Relaxed structures: Ni3ZnC

In Ni3ZnC, every C atom was replaced by B, N or Si. Each began in the structure of Ni3ZnC, and the atoms and the lattice relaxed within its symmetry.

Ni3ZnB (Pm-3m), relaxed in PBE (GPAW):
{"group": "Pm-3m", "cell": {"a": 3.814}, "sites": [["B", "1b", 0.5, 0.5, 0.5], ["Ni", "3c", 0, 0.5, 0.5], ["Zn", "1a", 0, 0, 0]]}

Ni3ZnN (Pm-3m), relaxed in PBE (GPAW):
{"group": "Pm-3m", "cell": {"a": 3.764}, "sites": [["N", "1b", 0.5, 0.5, 0.5], ["Ni", "3c", 0, 0.5, 0.5], ["Zn", "1a", 0, 0, 0]]}

Ni3ZnN (Pm-3m), held on the lattice of Ni3ZnC, spin-polarized, relaxed in PBE (GPAW):
{"group": "Pm-3m", "cell": {"a": 3.771}, "sites": [["N", "1b", 0.5, 0.5, 0.5], ["Ni", "3c", 0, 0.5, 0.5], ["Zn", "1a", 0, 0, 0]]}
